Relaxed structures: In2Ga4As3Sb3

In In2Ga4As3Sb3, every In atom was replaced by B or Al. Each began in the structure of In2Ga4As3Sb3, and the atoms and the lattice relaxed within its symmetry.

In2Ga4As3Sb3 (P3m1), relaxed in r2SCAN (our DFT code):
{"group": "P3m1", "cell": {"a": 4.281, "c": 20.96}, "sites": [["As", "1b", "1/3", "2/3", 0.3873], ["As", "1b", "1/3", "2/3", 0.8782], ["As", "1c", "2/3", "1/3", 0.5387], ["Ga", "1b", "1/3", "2/3", 0.5047], ["Ga", "1b", "1/3", "2/3", 0.995], ["Ga", "1c", "2/3", "1/3", 0.165], ["Ga", "1c", "2/3", "1/3", 0.6558], ["In", "1a", 0, 0, 0.344], ["In", "1a", 0, 0, 0.8345], ["Sb", "1a", 0, 0, 0.2087], ["Sb", "1a", 0, 0, 0.6996], ["Sb", "1c", "2/3", "1/3", 0.0386]]}

In2Ga4As3Sb3 (P3m1), relaxed in PBEsol (our DFT code):
{"group": "P3m1", "cell": {"a": 4.267, "c": 20.885}, "sites": [["As", "1b", "1/3", "2/3", 0.3871], ["As", "1b", "1/3", "2/3", 0.878], ["As", "1c", "2/3", "1/3", 0.5385], ["Ga", "1b", "1/3", "2/3", 0.5048], ["Ga", "1b", "1/3", "2/3", 0.9951], ["Ga", "1c", "2/3", "1/3", 0.1651], ["Ga", "1c", "2/3", "1/3", 0.6559], ["In", "1a", 0, 0, 0.3439], ["In", "1a", 0, 0, 0.8344], ["Sb", "1a", 0, 0, 0.2088], ["Sb", "1a", 0, 0, 0.6997], ["Sb", "1c", "2/3", "1/3", 0.0387]]}

In2Ga4As3Sb3 (P3m1), relaxed in LDA (VASP):
{"group": "P3m1", "cell": {"a": 4.231, "c": 20.704}, "sites": [["As", "1b", "1/3", "2/3", 0.3872], ["As", "1b", "1/3", "2/3", 0.878], ["As", "1c", "2/3", "1/3", 0.5384], ["Ga", "1b", "1/3", "2/3", 0.5048], ["Ga", "1b", "1/3", "2/3", 0.9951], ["Ga", "1c", "2/3", "1/3", 0.1651], ["Ga", "1c", "2/3", "1/3", 0.6559], ["In", "1a", 0, 0, 0.3439], ["In", "1a", 0, 0, 0.8343], ["Sb", "1a", 0, 0, 0.2088], ["Sb", "1a", 0, 0, 0.6997], ["Sb", "1c", "2/3", "1/3", 0.0387]]}

B2Ga4As3Sb3 (P3m1), relaxed in r2SCAN (our DFT code):
{"group": "P3m1", "cell": {"a": 3.995, "c": 19.692}, "sites": [["As", "1b", "1/3", "2/3", 0.3729], ["As", "1b", "1/3", "2/3", 0.8625], ["As", "1c", "2/3", "1/3", 0.5393], ["B", "1a", 0, 0, 0.3418], ["B", "1a", 0, 0, 0.8313], ["Ga", "1b", "1/3", "2/3", 0.4974], ["Ga", "1b", "1/3", "2/3", 0.986], ["Ga", "1c", "2/3", "1/3", 0.1728], ["Ga", "1c", "2/3", "1/3", 0.6625], ["Sb", "1a", 0, 0, 0.2266], ["Sb", "1a", 0, 0, 0.7163], ["Sb", "1c", "2/3", "1/3", 0.0405]]}

B2Ga4As3Sb3 (P3m1), relaxed in PBEsol (our DFT code):
{"group": "P3m1", "cell": {"a": 3.97, "c": 19.674}, "sites": [["As", "1b", "1/3", "2/3", 0.3724], ["As", "1b", "1/3", "2/3", 0.862], ["As", "1c", "2/3", "1/3", 0.5392], ["B", "1a", 0, 0, 0.3422], ["B", "1a", 0, 0, 0.8317], ["Ga", "1b", "1/3", "2/3", 0.4969], ["Ga", "1b", "1/3", "2/3", 0.9855], ["Ga", "1c", "2/3", "1/3", 0.1727], ["Ga", "1c", "2/3", "1/3", 0.6622], ["Sb", "1a", 0, 0, 0.2274], ["Sb", "1a", 0, 0, 0.717], ["Sb", "1c", "2/3", "1/3", 0.0408]]}

B2Ga4As3Sb3 (P3m1), relaxed in LDA (VASP):
{"group": "P3m1", "cell": {"a": 3.94, "c": 19.54}, "sites": [["As", "1b", "1/3", "2/3", 0.3726], ["As", "1b", "1/3", "2/3", 0.8621], ["As", "1c", "2/3", "1/3", 0.5391], ["B", "1a", 0, 0, 0.3425], ["B", "1a", 0, 0, 0.8321], ["Ga", "1b", "1/3", "2/3", 0.4969], ["Ga", "1b", "1/3", "2/3", 0.9854], ["Ga", "1c", "2/3", "1/3", 0.1724], ["Ga", "1c", "2/3", "1/3", 0.662], ["Sb", "1a", 0, 0, 0.2272], ["Sb", "1a", 0, 0, 0.7169], ["Sb", "1c", "2/3", "1/3", 0.0407]]}

Al2Ga4As3Sb3 (P3m1), relaxed in PBEsol (our DFT code):
{"group": "P3m1", "cell": {"a": 4.17, "c": 20.432}, "sites": [["Al", "1a", 0, 0, 0.3453], ["Al", "1a", 0, 0, 0.8353], ["As", "1b", "1/3", "2/3", 0.3813], ["As", "1b", "1/3", "2/3", 0.8715], ["As", "1c", "2/3", "1/3", 0.5383], ["Ga", "1b", "1/3", "2/3", 0.5024], ["Ga", "1b", "1/3", "2/3", 0.9917], ["Ga", "1c", "2/3", "1/3", 0.1675], ["Ga", "1c", "2/3", "1/3", 0.6579], ["Sb", "1a", 0, 0, 0.2147], ["Sb", "1a", 0, 0, 0.7051], ["Sb", "1c", "2/3", "1/3", 0.0389]]}

Al2Ga4As3Sb3 (P3m1), relaxed in LDA (VASP):
{"group": "P3m1", "cell": {"a": 4.14, "c": 20.285}, "sites": [["Al", "1a", 0, 0, 0.3454], ["Al", "1a", 0, 0, 0.8354], ["As", "1b", "1/3", "2/3", 0.3815], ["As", "1b", "1/3", "2/3", 0.8717], ["As", "1c", "2/3", "1/3", 0.5383], ["Ga", "1b", "1/3", "2/3", 0.5025], ["Ga", "1b", "1/3", "2/3", 0.9919], ["Ga", "1c", "2/3", "1/3", 0.1673], ["Ga", "1c", "2/3", "1/3", 0.6578], ["Sb", "1a", 0, 0, 0.2144], ["Sb", "1a", 0, 0, 0.7048], ["Sb", "1c", "2/3", "1/3", 0.0389]]}
